Relaxed structures from a DFT study of B on Ta's site in LiTaO3 (R3c)

They can include metastable forms and reference structures, such as a clean host or a free molecule. Learned potentials proposed many of the starting structures, and made any amorphous part.

A periodic cell (BLi16O48Ta15, charge -2), relaxed in r2SCAN:
80
Lattice="5.1374 -8.8982 0 -5.1374 -8.8982 0 -5.1374 -2.9661 -9.201" pbc="T T T"
Li 0.001 -11.86 -8.611
Ta -5.139 -14.831 -8.475
Ta -7.756 -10.364 -8.491
Ta -2.561 -10.434 -8.493
Ta -5.095 -5.901 -8.495
O -4.193 -19.35 -7.639
O -1.686 -11.75 -7.641
O -4.263 -10.567 -7.551
O -7.014 -8.814 -7.554
O -4.382 -4.488 -7.642
O -4.135 -16.139 -7.503
O -6.774 -15.037 -7.506
O -1.624 -15.035 -7.532
O -4.499 -13.302 -7.513
O -6.713 -11.686 -7.525
O -1.93 -8.863 -7.538
O -4.126 -7.309 -7.549
Li -5.135 -8.9 -6.913
Li -2.318 -13.289 -6.801
Li -0.07 -9.126 -6.809
Li -2.724 -4.291 -6.813
Ta -2.546 -16.326 -6.236
Ta -5.138 -11.846 -6.231
Ta -2.587 -7.435 -6.234
O -3.099 -14.733 -5.268
O -6.227 -13.123 -5.262
O -0.932 -7.737 -5.264
O -3.545 -17.63 -5.228
O -3.508 -12.051 -5.224
O -5.795 -10.32 -5.237
O -3.568 -8.759 -5.232
O -6.041 -7.609 -5.229
O -3.213 -5.904 -5.235
O -0.854 -12.973 -5.106
O 1.388 -12.048 -5.099
B 0.002 -11.863 -5.148
O -0.53 -10.571 -5.098
Li -0.001 -14.762 -4.654
Li 2.515 -10.423 -4.652
Li -2.506 -10.412 -4.639
Li 0.001 -5.934 -4.563
Ta -2.546 -13.323 -3.901
Ta -5.141 -8.898 -3.901
Ta 0.012 -8.931 -3.902
Ta -2.604 -4.444 -3.9
O -4.215 -13.548 -2.998
O 0.65 -7.37 -3.001
O -1.569 -5.776 -2.997
O -1.935 -2.909 -2.951
O -1.643 -17.989 -2.929
O -1.553 -14.657 -2.941
O 0.922 -13.55 -2.896
O -1.916 -11.811 -2.902
O -4.144 -10.221 -2.928
O 1.004 -10.225 -2.895
O -1.643 -9.119 -2.945
O -4.481 -7.372 -2.935
Li -2.535 -7.411 -2.273
Li 2.545 -7.39 -2.27
Li -0.011 -2.995 -2.274
Li 0.001 -11.867 -2.179
Ta 0.01 -14.857 -1.586
Ta -2.588 -10.382 -1.591
Ta 2.583 -10.368 -1.586
Ta 0.001 -5.933 -1.603
O -3.561 -11.763 -0.695
O 1.876 -8.827 -0.698
O -0.981 -7.271 -0.701
O -3.444 -6.1 -0.692
O 1.653 -6.114 -0.706
O -0.668 -4.412 -0.707
O -1.012 -16.139 -0.639
O -0.626 -13.302 -0.622
O 1.568 -11.69 -0.618
O -0.934 -10.595 -0.615
O -3.184 -8.845 -0.642
O -0.925 -1.709 -0.639
Li -0.037 -8.874 -0.017
Li 2.573 -4.5 -0.02
Li -2.522 -4.426 -0.014

A periodic cell (BLi16O48Ta15), relaxed in r2SCAN:
80
Lattice="5.1374 -8.8982 0 -5.1374 -8.8982 0 -5.1374 -2.9661 -9.201" pbc="T T T"
Li -2.652 -16.372 -9.158
Li -5.18 -11.881 -9.163
Li -2.554 -7.435 -9.183
Li -0.142 -11.923 -8.844
Ta -5.14 -14.834 -8.472
Ta -2.64 -10.358 -8.532
Ta -5.199 -6.046 -8.528
Ta -7.797 -10.444 -8.383
O -1.725 -11.698 -7.793
O -1.938 -8.82 -7.565
O -4.148 -16.149 -7.471
O -6.785 -15.029 -7.513
O -1.643 -15.008 -7.461
O -4.48 -13.29 -7.532
O -6.691 -11.726 -7.484
O -4.285 -10.555 -7.532
O -7.12 -8.872 -7.484
O -4.166 -7.299 -7.499
O -4.575 -4.476 -7.363
O -4.164 -19.676 -7.23
Li -2.376 -13.202 -6.919
Li -0.093 -9.017 -6.865
Li -5.18 -8.926 -6.843
Li -2.612 -4.451 -6.826
Ta -2.564 -16.302 -6.16
O -0.153 -12.825 -6.21
Ta -5.099 -11.876 -6.206
Ta -2.58 -7.438 -6.205
B 0.56 -11.474 -5.909
O -3.369 -12.103 -5.269
O -0.927 -7.752 -5.258
O -3.155 -5.856 -5.257
O -3.154 -14.734 -5.179
O -6.084 -13.176 -5.191
O -0.347 -10.549 -5.214
O -5.715 -10.345 -5.204
O -3.54 -8.758 -5.195
O -6.034 -7.618 -5.221
O -3.388 -2.985 -5.181
O -3.513 -17.59 -5.124
Li -2.395 -10.474 -4.722
Li -5.051 -5.898 -4.676
Li -0.135 -6.043 -4.584
Li -7.595 -10.319 -4.49
Ta 0.011 -9.005 -3.914
Ta -5.111 -8.903 -3.87
Ta -2.593 -4.343 -3.919
Ta -2.794 -13.331 -3.778
O -1.563 -14.585 -3.022
O 0.902 -13.532 -2.975
O -1.631 -18.013 -2.923
O -1.956 -11.84 -2.919
O -4.161 -10.228 -2.862
O 1.008 -10.239 -2.866
O -1.656 -9.171 -2.948
O -4.471 -7.353 -2.924
O 0.552 -7.363 -2.949
O -1.624 -5.741 -2.918
O -1.915 -2.899 -2.875
O -4.353 -13.459 -2.846
Li -0.025 -11.877 -2.27
Li -2.593 -7.423 -2.315
Li 2.524 -7.414 -2.292
Li -0.093 -2.875 -2.212
Ta -0.02 -14.828 -1.615
Ta -2.589 -10.368 -1.566
Ta -0.123 -6.03 -1.577
Ta 2.549 -10.349 -1.538
O -1.108 -16.084 -0.734
O 1.812 -8.793 -0.733
O 1.566 -6.063 -0.712
O -0.624 -13.272 -0.645
O 1.579 -11.7 -0.581
O -0.945 -10.589 -0.608
O -1.091 -7.295 -0.578
O -0.741 -4.453 -0.555
O -0.928 -1.703 -0.587
O -3.592 -11.682 -0.537
O -3.247 -8.881 -0.549
O -3.596 -6.198 -0.512

A periodic cell (BLi16O48Ta15, charge +2), relaxed in r2SCAN:
80
Lattice="5.1374 -8.8982 0 -5.1374 -8.8982 0 -5.1374 -2.9661 -9.201" pbc="T T T"
Li -2.655 -16.364 -9.169
Li -5.158 -11.896 -9.101
Li -0.061 -11.899 -9.148
Li -2.555 -7.397 -9.12
Ta -5.157 -14.822 -8.492
Ta -2.597 -10.337 -8.514
Ta -5.174 -6.045 -8.505
Ta -7.807 -10.402 -8.389
O -1.917 -8.827 -7.562
O -4.079 -16.068 -7.494
O -6.77 -15.07 -7.498
O -4.514 -13.275 -7.527
O -6.712 -11.66 -7.459
O -4.181 -10.613 -7.481
O -7.12 -8.84 -7.495
O -4.157 -7.308 -7.492
O -4.36 -19.416 -7.407
O -1.577 -14.909 -7.383
O -1.407 -11.525 -7.412
O -4.313 -4.408 -7.417
Li -2.558 -13.214 -6.986
Li -5.142 -17.538 -6.858
Li -7.567 -13.372 -6.888
Li -5.18 -8.948 -6.846
B -0.333 -10.98 -6.617
Ta -5.119 -11.889 -6.16
Ta -2.609 -7.477 -6.171
Ta -2.533 -16.281 -6.149
O 0.426 -12.731 -6.098
O -3.499 -3.39 -5.451
O -0.59 -10.373 -5.4
O -3.56 -17.572 -5.175
O -6.129 -13.205 -5.19
O -3.411 -12.133 -5.225
O -5.772 -10.362 -5.201
O -3.557 -8.807 -5.191
O -0.919 -7.67 -5.248
O -6.034 -7.648 -5.202
O -3.2 -5.976 -5.162
O -3.149 -14.735 -5.147
Li -0.032 -6.015 -4.7
Li -2.492 -10.459 -4.647
Li 2.535 -10.367 -4.595
Li -5.049 -6.098 -4.442
Ta -5.141 -8.952 -3.855
Ta -0.024 -8.955 -3.93
Ta -2.583 -4.536 -3.862
Ta -2.79 -13.35 -3.733
O -1.587 -14.622 -2.964
O 0.875 -13.575 -2.966
O -1.669 -9.161 -2.955
O -1.999 -2.932 -2.986
O -1.661 -18.033 -2.907
O -1.946 -11.844 -2.915
O -4.168 -10.255 -2.851
O 0.982 -10.238 -2.935
O -4.525 -7.378 -2.922
O 0.574 -7.399 -2.889
O -4.351 -13.497 -2.793
O -1.62 -5.819 -2.845
Li -2.565 -16.342 -2.354
Li -0.023 -11.889 -2.293
Li -2.646 -7.482 -2.257
Li -0.117 -2.908 -2.232
Ta -0.026 -14.84 -1.573
Ta -2.579 -10.369 -1.564
Ta 2.535 -10.407 -1.583
Ta -0.087 -6.059 -1.526
O -1.05 -16.167 -0.665
O -0.652 -13.303 -0.612
O 1.55 -11.737 -0.634
O -0.934 -10.576 -0.606
O -3.231 -8.847 -0.574
O -3.547 -6.17 -0.574
O 1.607 -6.148 -0.607
O -0.945 -1.751 -0.602
O -3.577 -11.657 -0.508
O 1.943 -8.899 -0.548
O -1.069 -7.286 -0.515
O -0.689 -4.464 -0.512

A periodic cell (BLi16O48Ta15, charge +4), relaxed in r2SCAN:
80
Lattice="5.1374 -8.8982 0 -5.1374 -8.8982 0 -5.1374 -2.9661 -9.201" pbc="T T T"
Li -2.73 -16.368 -9.177
Li -7.686 -16.116 -9.158
Li -5.048 -11.967 -9.114
Ta -7.459 -10.396 -8.676
Ta -2.766 -10.106 -8.731
Ta -5.283 -6.136 -8.683
Ta -5.14 -14.842 -8.444
O 0.132 -12.002 -7.651
O -4.267 -4.189 -7.684
O -4.331 -19.777 -7.52
O -4.148 -16.159 -7.459
O -6.786 -15.056 -7.468
O -1.618 -15.006 -7.465
O -6.675 -11.696 -7.527
O -4.188 -10.588 -7.512
O -7.12 -8.893 -7.503
O -1.955 -8.921 -7.474
O -4.153 -7.198 -7.525
O -4.513 -13.321 -7.447
Li -2.666 -13.489 -6.783
Li -7.53 -13.331 -6.84
Li -5.146 -8.893 -6.831
Li -0.104 -8.894 -6.832
Ta -2.575 -16.358 -6.186
Ta -5.12 -11.825 -6.179
Ta -2.616 -7.406 -6.184
O -3.587 -17.639 -5.174
O -3.134 -14.743 -5.218
O -6.252 -13.099 -5.223
O -3.479 -12.062 -5.213
O -5.811 -10.321 -5.206
O -3.606 -8.735 -5.209
O -0.959 -7.723 -5.216
O -6.083 -7.61 -5.18
O -3.235 -5.866 -5.216
Li -5.166 -14.823 -4.986
O -0.869 -12.96 -5.049
O 1.343 -12.007 -5.004
B -0.041 -11.835 -5.011
O -0.584 -10.558 -5.013
Li -0.017 -14.789 -4.684
Li -2.571 -10.373 -4.661
Li 2.537 -10.389 -4.597
Ta -2.54 -13.325 -3.89
Ta -5.148 -8.903 -3.914
Ta -0.032 -8.941 -3.879
Ta -2.655 -4.391 -3.888
O -1.599 -14.651 -2.883
O -4.261 -13.48 -2.94
O -4.148 -10.165 -2.853
O -1.661 -9.083 -2.875
O 0.669 -7.359 -2.925
O -1.641 -5.801 -2.934
O -1.959 -2.92 -2.881
O -1.612 -18.031 -2.831
Li -2.532 -16.344 -2.76
O 0.922 -13.588 -2.811
O -1.96 -11.826 -2.82
O 0.984 -10.166 -2.796
O -4.573 -7.412 -2.817
Li -5.17 -11.768 -2.52
Li -2.669 -7.435 -2.511
Li 0 -11.882 -2.105
Ta -0.048 -5.904 -1.865
Ta -2.535 -10.382 -1.579
Ta -0.045 -14.824 -1.546
Ta 2.527 -10.385 -1.541
Li -5.181 -8.889 -1.063
O -0.67 -13.295 -0.571
O 1.548 -11.719 -0.567
O -0.935 -10.589 -0.555
O -3.232 -8.834 -0.581
O -0.884 -7.282 -0.64
O 1.573 -5.922 -0.633
O -0.782 -4.482 -0.632
O -0.931 -1.676 -0.556
O -1.04 -16.167 -0.525
O -3.62 -11.639 -0.548
O 1.988 -8.874 -0.45
O -3.566 -6.202 -0.498

A periodic cell (BLi16O48Ta15, charge -1, atomic moments summing to 0.8 μB), relaxed in r2SCAN:
80
Lattice="5.1374 -8.8982 0 -5.1374 -8.8982 0 -5.1374 -2.9661 -9.201" pbc="T T T"
Li -7.676 -16.351 -9.196
Li -0.004 -11.839 -8.716
Ta -5.187 -6.066 -8.589
Ta -5.138 -14.824 -8.471
Ta -2.548 -10.452 -8.482
Ta -7.753 -10.354 -8.482
O -4.29 -4.474 -7.768
O -4.194 -19.364 -7.639
O -1.651 -11.75 -7.637
O -7.018 -8.779 -7.562
O -4.149 -7.308 -7.551
O -4.112 -16.12 -7.5
O -6.777 -15.045 -7.509
O -1.588 -14.983 -7.494
O -4.504 -13.293 -7.513
O -6.722 -11.673 -7.507
O -4.255 -10.576 -7.546
O -1.941 -8.861 -7.531
Li -5.139 -8.919 -6.886
Li -2.363 -13.26 -6.791
Li -0.077 -9.126 -6.819
Li -2.666 -4.319 -6.779
Ta -2.556 -16.339 -6.202
Ta -5.137 -11.843 -6.226
Ta -2.579 -7.445 -6.226
O -3.105 -14.733 -5.258
O -6.226 -13.125 -5.26
O -0.927 -7.735 -5.258
O -3.218 -5.896 -5.254
O -3.545 -17.639 -5.216
O -3.502 -12.056 -5.222
B 0.002 -11.865 -5.166
O -5.785 -10.316 -5.229
O -3.567 -8.752 -5.222
O -6.045 -7.607 -5.221
O -0.853 -12.963 -5.111
O 1.38 -12.061 -5.126
O -0.519 -10.569 -5.093
Li -2.51 -10.414 -4.655
Li -0.003 -14.766 -4.635
Li -0.012 -5.926 -4.591
Li -2.61 -1.544 -4.647
Ta -2.55 -13.322 -3.896
Ta 0.01 -8.951 -3.908
Ta -5.141 -8.897 -3.89
Ta -2.609 -4.45 -3.904
O -4.215 -13.538 -2.978
O 0.655 -7.371 -2.996
O -1.571 -5.773 -2.992
O -1.953 -2.904 -2.959
O -1.643 -17.994 -2.923
O -1.554 -14.651 -2.936
O 0.92 -13.551 -2.898
O -1.935 -11.812 -2.876
O -4.144 -10.216 -2.907
O 0.995 -10.223 -2.886
O -1.644 -9.112 -2.945
O -4.486 -7.365 -2.932
Li -2.556 -7.402 -2.276
Li 2.571 -7.403 -2.259
Li -0.032 -2.971 -2.329
Li -0.002 -11.875 -2.171
Ta 0.005 -14.851 -1.585
Ta 2.572 -10.364 -1.586
Ta -2.565 -10.345 -1.596
Ta 0.027 -5.994 -1.641
O 1.881 -8.821 -0.695
O -0.973 -7.265 -0.688
O -3.451 -6.105 -0.686
O 1.648 -6.103 -0.692
O -0.677 -4.416 -0.706
O -1.018 -16.138 -0.639
O -0.62 -13.295 -0.618
O -3.558 -11.703 -0.608
O 1.567 -11.691 -0.615
O -0.93 -10.581 -0.61
O -3.176 -8.819 -0.648
O -0.929 -1.733 -0.643
Li 2.543 -13.352 -0.034
Li -0.008 -8.883 -0.001

A periodic cell (BLi16O48Ta15, charge +1, atomic moments summing to 0.9 μB), relaxed in r2SCAN:
80
Lattice="5.1374 -8.8982 0 -5.1374 -8.8982 0 -5.1374 -2.9661 -9.201" pbc="T T T"
Li -2.59 -16.328 -9.178
Li -2.576 -7.456 -9.151
Li -5.134 -11.917 -9.131
Li -5.144 -3.117 -9.021
Ta -5.169 -14.837 -8.493
Ta -5.097 -5.954 -8.506
Ta -7.817 -10.435 -8.397
Ta -2.546 -10.384 -8.449
O -4.369 -4.477 -7.75
O -4.116 -16.093 -7.496
O -6.801 -15.04 -7.527
O -1.622 -15.008 -7.518
O -4.525 -13.29 -7.525
O -4.181 -10.635 -7.475
O -7.103 -8.884 -7.493
O -1.93 -8.819 -7.544
O -4.141 -7.321 -7.526
O -4.327 -19.449 -7.374
O -6.761 -11.708 -7.434
O -1.394 -11.543 -7.316
Li -2.562 -13.317 -6.945
Li -5.143 -8.94 -6.871
Li -2.65 -4.485 -6.918
Li -5.156 -17.592 -6.827
B -0.256 -11.064 -6.489
Ta -2.505 -16.29 -6.21
Ta -5.149 -11.902 -6.165
Ta -2.611 -7.42 -6.19
O 0.312 -12.312 -5.675
O -0.634 -10.198 -5.419
O -3.564 -17.522 -5.19
O -3.017 -14.668 -5.238
O -6.172 -13.197 -5.172
O -3.465 -12.116 -5.206
O -5.778 -10.351 -5.219
O -3.562 -8.748 -5.198
O -6.021 -7.641 -5.222
O -0.948 -7.574 -5.228
O -3.248 -5.852 -5.244
O -3.59 -3.126 -5.203
Li -2.585 -19.176 -4.559
Li -2.511 -10.415 -4.647
Li -0.035 -5.997 -4.547
Li -5.053 -6.089 -4.446
Ta -5.143 -8.945 -3.87
Ta -0.035 -8.913 -3.931
Ta -2.76 -13.361 -3.763
Ta -2.553 -4.574 -3.812
O -1.892 -11.839 -2.994
O 0.987 -10.217 -2.958
O -1.671 -9.152 -2.957
O -1.989 -2.956 -2.969
O -1.669 -18.024 -2.932
O -1.583 -14.639 -2.942
O -4.34 -13.572 -2.877
O 0.889 -13.593 -2.936
O -4.155 -10.258 -2.908
O -4.519 -7.383 -2.919
O 0.598 -7.377 -2.922
O -1.624 -5.881 -2.856
Li 0 -11.882 -2.306
Li 2.547 -7.44 -2.309
Li -2.634 -7.519 -2.229
Li -0.084 -2.971 -2.202
Ta -0.025 -14.864 -1.556
Ta -2.587 -10.415 -1.593
Ta 2.545 -10.413 -1.591
Ta -0.064 -6.056 -1.474
O -3.558 -11.811 -0.723
O -0.936 -1.774 -0.687
O -1.021 -16.19 -0.613
O -0.657 -13.329 -0.604
O 1.532 -11.728 -0.646
O -0.936 -10.6 -0.632
O -3.216 -8.883 -0.595
O -3.535 -6.182 -0.566
O 1.629 -6.201 -0.589
O -0.697 -4.492 -0.636
O 1.973 -8.914 -0.525
O -1.048 -7.33 -0.505

A periodic cell (BLi16O48Ta15, charge +3, atomic moments summing to 0.9 μB), relaxed in r2SCAN:
80
Lattice="5.1374 -8.8982 0 -5.1374 -8.8982 0 -5.1374 -2.9661 -9.201" pbc="T T T"
Li -2.683 -16.356 -9.183
Li -7.693 -16.126 -9.161
Li -5.074 -11.949 -9.127
Ta -7.524 -10.408 -8.657
Ta -2.753 -10.116 -8.728
Ta -5.254 -6.075 -8.65
Ta -5.14 -14.844 -8.443
O 0.111 -11.943 -7.661
O -4.319 -4.207 -7.638
O -4.262 -19.712 -7.532
O -4.157 -16.165 -7.458
O -6.788 -15.048 -7.467
O -1.624 -15.012 -7.474
O -6.667 -11.695 -7.54
O -4.179 -10.591 -7.507
O -7.131 -8.894 -7.506
O -1.949 -8.925 -7.47
O -4.146 -7.186 -7.513
O -4.504 -13.326 -7.448
Li -7.604 -13.307 -6.858
Li -0.075 -8.971 -6.857
Li -5.153 -8.89 -6.851
Li -2.645 -13.483 -6.769
Ta -2.577 -16.358 -6.187
Ta -5.126 -11.833 -6.181
Ta -2.607 -7.409 -6.176
O -3.576 -17.637 -5.165
O -3.138 -14.751 -5.219
O -6.255 -13.106 -5.226
O -3.493 -12.065 -5.206
O -5.816 -10.323 -5.213
O -3.599 -8.74 -5.205
O -0.946 -7.716 -5.219
O -6.079 -7.613 -5.186
O -3.228 -5.886 -5.192
O -0.886 -12.968 -5.065
Li -5.157 -14.817 -4.956
O 1.336 -12.028 -4.987
B -0.049 -11.85 -5.034
O -0.576 -10.565 -5.025
Li -0.027 -14.779 -4.689
Li -2.557 -10.388 -4.654
Li 2.522 -10.397 -4.62
Ta -2.536 -13.322 -3.882
Ta -5.147 -8.91 -3.91
Ta -0.038 -8.945 -3.884
Ta -2.662 -4.386 -3.891
O -1.595 -14.658 -2.889
O -4.255 -13.502 -2.937
O -4.158 -10.184 -2.861
O -1.666 -9.099 -2.902
O 0.651 -7.369 -2.91
O -1.652 -5.792 -2.912
O -1.954 -2.92 -2.88
O -1.62 -18.023 -2.839
Li -2.545 -16.335 -2.781
O 0.914 -13.582 -2.816
O -1.948 -11.824 -2.84
O 0.986 -10.168 -2.8
O -4.569 -7.419 -2.818
Li -5.161 -11.796 -2.478
Li -2.66 -7.456 -2.483
Li -0.007 -11.874 -2.116
Ta -0.073 -5.906 -1.833
Ta -2.545 -10.392 -1.577
Ta -0.03 -14.819 -1.548
Ta 2.529 -10.385 -1.55
Li -5.162 -8.881 -1
O -0.676 -13.295 -0.571
O -3.606 -11.656 -0.57
O 1.55 -11.716 -0.569
O -0.932 -10.591 -0.564
O -3.212 -8.821 -0.639
O -0.91 -7.265 -0.625
O 1.576 -5.932 -0.622
O -0.738 -4.444 -0.622
O -0.931 -1.67 -0.568
O -1.035 -16.159 -0.531
O 1.982 -8.876 -0.451
O -3.548 -6.167 -0.528

A periodic cell (BLi16O48Ta15, charge +2), relaxed in r2SCAN:
80
Lattice="5.1374 -8.8982 0 -5.1374 -8.8982 0 -5.1374 -2.9661 -9.201" pbc="T T T"
Li -7.641 -16.27 -9.146
Li -5.089 -11.863 -9.12
Li -7.673 -7.423 -9.112
Ta -7.715 -10.389 -8.465
Ta -2.496 -10.384 -8.481
Ta -5.127 -5.873 -8.476
Ta -5.082 -14.819 -8.449
O -1.336 -11.692 -7.637
O -4.25 -19.632 -7.482
O -4.115 -16.142 -7.462
O -6.74 -15.037 -7.496
O -1.616 -15.017 -7.502
O -4.464 -13.297 -7.458
O -6.716 -11.698 -7.476
O -4.123 -10.632 -7.491
O -7.084 -8.856 -7.482
O -1.909 -8.841 -7.503
O -4.113 -7.164 -7.473
O -4.546 -4.245 -7.504
B 0.031 -11.848 -7.242
Li -7.7 -13.384 -7.006
Li -5.112 -8.891 -6.865
Li -2.424 -13.28 -6.821
Li 0.019 -9.011 -6.804
Ta -2.532 -16.303 -6.167
Ta -5.132 -11.839 -6.165
Ta -2.542 -7.404 -6.192
O -0.127 -11.795 -5.47
O -3.559 -17.622 -5.188
O -3.098 -14.712 -5.205
O -6.204 -13.145 -5.192
O -1.002 -12.972 -5.24
O -0.75 -10.505 -5.201
O -5.762 -10.286 -5.23
O -3.544 -8.712 -5.215
O -0.9 -7.695 -5.197
O -6.031 -7.581 -5.194
O -3.17 -5.797 -5.237
O -3.553 -12.046 -5.114
Li -5.041 -14.847 -4.712
Li 0.026 -14.694 -4.623
Li -2.608 -10.392 -4.541
Li -2.441 -19.098 -4.434
Ta -5.083 -8.858 -3.889
Ta -2.618 -13.304 -3.811
Ta 0.054 -8.86 -3.822
Ta -2.445 -4.617 -3.779
O 0.951 -13.529 -2.975
O -1.964 -2.931 -3.006
O -1.591 -18.01 -2.894
O -1.523 -14.608 -2.94
O -4.239 -13.558 -2.861
O -1.907 -11.8 -2.867
O 1.038 -10.257 -2.945
O -4.107 -10.167 -2.87
O -1.598 -9.107 -2.904
O -4.454 -7.363 -2.87
O 0.695 -7.386 -2.845
O -1.544 -5.884 -2.813
Li -2.465 -16.29 -2.293
Li 0.02 -11.873 -2.305
Li -5.15 -11.804 -2.296
Li -2.567 -7.507 -2.2
Ta 0.031 -14.766 -1.59
Ta -2.497 -10.383 -1.554
Ta 2.551 -10.403 -1.583
Ta 0.064 -5.943 -1.46
Li -5.149 -8.885 -0.786
O -1.002 -16.107 -0.683
O -0.894 -1.737 -0.687
O -0.609 -13.255 -0.62
O 1.608 -11.724 -0.591
O -0.872 -10.549 -0.57
O 1.974 -8.868 -0.596
O -3.164 -8.806 -0.641
O -3.489 -6.119 -0.565
O 1.709 -6.118 -0.554
O -3.523 -11.655 -0.541
O -0.96 -7.25 -0.518
O -0.603 -4.409 -0.548

A periodic cell (BLi16O48Ta15, charge +1, atomic moments summing to 0.9 μB), relaxed in r2SCAN:
80
Lattice="5.1374 -8.8982 0 -5.1374 -8.8982 0 -5.1374 -2.9661 -9.201" pbc="T T T"
Li -5.155 -11.894 -9.171
Li -2.585 -7.41 -9.168
Li -2.589 -16.304 -9.126
Li -0.135 -11.803 -9.026
Ta -5.134 -14.858 -8.492
Ta -7.698 -10.42 -8.47
Ta -2.607 -10.417 -8.51
Ta -5.124 -5.817 -8.383
O -1.697 -11.783 -7.759
O -4.122 -16.155 -7.497
O -6.759 -15.086 -7.512
O -4.497 -13.305 -7.548
O -6.671 -11.728 -7.529
O -4.264 -10.571 -7.53
O -7.1 -8.864 -7.498
O -1.924 -8.885 -7.535
O -4.148 -7.208 -7.487
O -4.13 -19.723 -7.362
O -1.63 -14.992 -7.449
O -4.498 -4.315 -7.305
Li -2.58 -13.286 -7.029
Li -5.16 -8.892 -6.871
Li -7.548 -13.449 -6.809
Li -0.001 -9.069 -6.843
B 0.817 -11.983 -6.481
Ta -2.57 -16.32 -6.172
Ta -5.106 -11.869 -6.205
Ta -2.573 -7.497 -6.207
O -0.506 -11.75 -5.637
O -0.757 -10.448 -5.355
O -3.372 -3.235 -5.423
O -3.407 -12.104 -5.258
O -3.587 -17.635 -5.194
O -3.144 -14.74 -5.19
O -6.076 -13.218 -5.231
O -5.77 -10.37 -5.209
O -3.586 -8.775 -5.219
O -0.917 -7.755 -5.223
O -6.058 -7.646 -5.217
O -3.14 -5.946 -5.213
Li -0.085 -5.995 -4.621
Li -2.599 -1.525 -4.628
Li -2.612 -10.4 -4.523
Li -4.988 -6.118 -4.465
Ta -5.162 -8.939 -3.874
Ta -2.565 -4.432 -3.935
Ta -2.76 -13.326 -3.795
Ta 0.046 -8.82 -3.807
O -1.537 -14.582 -3.026
O 0.922 -13.562 -2.989
O 0.973 -10.264 -2.966
O -1.949 -2.898 -2.962
O -1.663 -18.003 -2.919
O -1.94 -11.815 -2.946
O -4.141 -10.237 -2.901
O -1.635 -9.116 -2.923
O -4.502 -7.372 -2.941
O 0.639 -7.317 -2.912
O -1.568 -5.739 -2.907
O -4.312 -13.458 -2.841
Li -0.021 -11.891 -2.312
Li -2.594 -7.439 -2.3
Li 2.573 -7.386 -2.238
Li -0.078 -2.874 -2.157
Ta -0.003 -14.824 -1.597
Ta -2.569 -10.374 -1.567
Ta 2.54 -10.381 -1.588
Ta -0.088 -5.874 -1.477
O -1.069 -16.114 -0.706
O -0.644 -13.283 -0.657
O 1.836 -8.828 -0.732
O 1.602 -6.079 -0.671
O 1.571 -11.719 -0.623
O -0.934 -10.599 -0.612
O -3.216 -8.838 -0.621
O -1.028 -7.265 -0.593
O -0.944 -1.693 -0.594
O -3.592 -11.649 -0.546
O -3.55 -6.163 -0.548
O -0.668 -4.367 -0.506

A periodic cell (BLi16O48Ta15, charge -1, atomic moments summing to 0.8 μB), relaxed in r2SCAN:
80
Lattice="5.1374 -8.8982 0 -5.1374 -8.8982 0 -5.1374 -2.9661 -9.201" pbc="T T T"
Li -2.562 -16.305 -9.164
Li -5.148 -11.864 -9.17
Li -2.563 -7.474 -9.173
Li -0.077 -11.953 -8.679
Ta -7.69 -10.412 -8.479
Ta -5.098 -5.928 -8.466
Ta -5.131 -14.83 -8.446
Ta -2.569 -10.433 -8.435
O -1.673 -11.727 -7.568
O -4.399 -4.503 -7.623
O -4.142 -16.161 -7.476
O -1.646 -15.08 -7.54
O -6.776 -15.028 -7.492
O -4.47 -13.309 -7.483
O -6.677 -11.712 -7.522
O -4.256 -10.577 -7.492
O -7.05 -8.878 -7.503
O -1.929 -8.838 -7.509
O -4.135 -7.323 -7.513
O -4.111 -19.527 -7.244
Li -5.133 -8.924 -6.859
Li -0.063 -8.901 -6.876
Li -2.347 -13.3 -6.827
Li -2.694 -4.352 -6.83
Ta -2.518 -16.319 -6.193
Ta -5.111 -11.881 -6.167
Ta -2.584 -7.416 -6.197
B 0.735 -11.06 -5.91
O -0.34 -10.408 -5.296
O -3.228 -5.854 -5.251
O -3.55 -3.006 -5.253
O -3.494 -17.608 -5.155
O -3.171 -14.797 -5.185
O -1.222 -13.558 -5.242
O -6.187 -13.158 -5.217
O -5.759 -10.332 -5.198
O -3.525 -8.754 -5.178
O -0.931 -7.663 -5.222
O -6.013 -7.644 -5.217
O -3.506 -12.059 -5.148
Li -2.377 -10.466 -4.801
Li -5.101 -5.969 -4.613
Li -0.069 -5.917 -4.516
Li -7.593 -10.331 -4.421
Ta -5.107 -8.922 -3.863
Ta 0.022 -8.912 -3.879
Ta -2.636 -4.424 -3.906
Ta -2.607 -13.359 -3.799
O -4.318 -13.585 -2.953
O -1.644 -9.161 -2.954
O -1.629 -18.011 -2.91
O 0.863 -13.553 -2.937
O -1.866 -11.84 -2.931
O -4.146 -10.24 -2.871
O 1.007 -10.204 -2.871
O -4.492 -7.359 -2.905
O 0.607 -7.368 -2.936
O -1.653 -5.744 -2.947
O -1.969 -2.902 -2.931
O -1.654 -14.682 -2.771
Li -2.565 -7.42 -2.327
Li 0.021 -11.858 -2.24
Li 2.503 -7.437 -2.222
Li -0.047 -2.989 -2.24
Ta -2.585 -10.4 -1.567
Ta -0.022 -5.926 -1.571
Ta -0.037 -14.862 -1.548
Ta 2.576 -10.372 -1.539
O -3.55 -11.792 -0.684
O 1.889 -8.823 -0.655
O -0.704 -4.422 -0.67
O -0.997 -16.159 -0.558
O -0.619 -13.302 -0.585
O 1.566 -11.701 -0.596
O -0.933 -10.595 -0.594
O -3.218 -8.887 -0.567
O -1.05 -7.279 -0.623
O 1.596 -6.127 -0.639
O -0.925 -1.709 -0.608
O -3.534 -6.166 -0.537
